Orthorhombic Sr2CaNAs from first principles

The starting structure is a calculated one, made by putting other elements into a structure from the Materials Project or the Crystallography Open Database and relaxing it with the learned potential PET-OMat.

Method
PBEsol: plane-wave DFT (VASP), gave the structure
HSE06: hybrid DFT (VASP), at the PBEsol geometry
SevenNet-0+D3(BJ): machine-learned potential, relaxed for itself
r2SCAN: meta-GGA DFT (VASP), relaxed for itself

Computing times, on virtual CPUs of a shared Intel Xeon server
Method | k-points | One run
PBEsol (VASP) | 5×5×5 | not given
r2SCAN (VASP) | 5×5×5 | not given
TASK (GPAW) | 5×5×5 | 10 min on 6 CPUs
HSE06 (VASP) | 3×3×3 | not given
HSEsol (VASP) | 3×3×3 | not given
SevenNet-0+D3(BJ) | n/a | under 1 s on 1 CPU
One run is the wall time to compute the 10-atom cell from scratch, at fixed geometry with those k-points, plus any analysis of its bands, orbitals and charges, which differs between methods. Semilocal runs correct the energies, forces and stresses of HSE06 (VASP) and HSEsol (VASP) for a coarse k-mesh, and a single run's time leaves them out.

The HSE06 k-mesh is coarse, which can put its gap about 0.1 eV off.

Structure
Orthorhombic, Imma (No. 74), with a = 7.119 Å, b = 9.376 Å, c = 7.218 Å
N 4a (0, 0, 0)
Ca 4e (0, 1/4, 0.067)
As 4e (0, 1/4, 0.484)
Sr 8g (1/4, 0.030, 3/4)

Sr has 4 As at 3.33 to 3.60 and 2 N at 2.55 Å; Ca has 3 As at 3.01 to 3.58 and 2 N at 2.39 Å.

Properties
Property | Method and value
Band gap (eV) | PBEsol gives 0.28, HSE06 gives 1.10, r2SCAN gives 0.71
Formation energy (eV/atom) | PBEsol gives −1.017, SevenNet-0+D3(BJ) gives −1.067, r2SCAN gives −1.162
Volume per atom (Å³) | PBEsol gives 24.09, SevenNet-0+D3(BJ) gives 24.20, r2SCAN gives 24.73
Harmonic-mean electron mass (m_e) | HSE06 gives 0.206, r2SCAN gives 0.211
Harmonic-mean hole mass (m_e) | HSE06 gives 0.29, r2SCAN gives 0.31

The PBEsol gap is so narrow that the bands may be crossed or inverted. TASK in the program GPAW disagrees on the band gap, giving 1.61 eV.

Stability
At 0 K, PBEsol finds it unstable, with imaginary vibration at the zone centre (down to 42i cm⁻¹).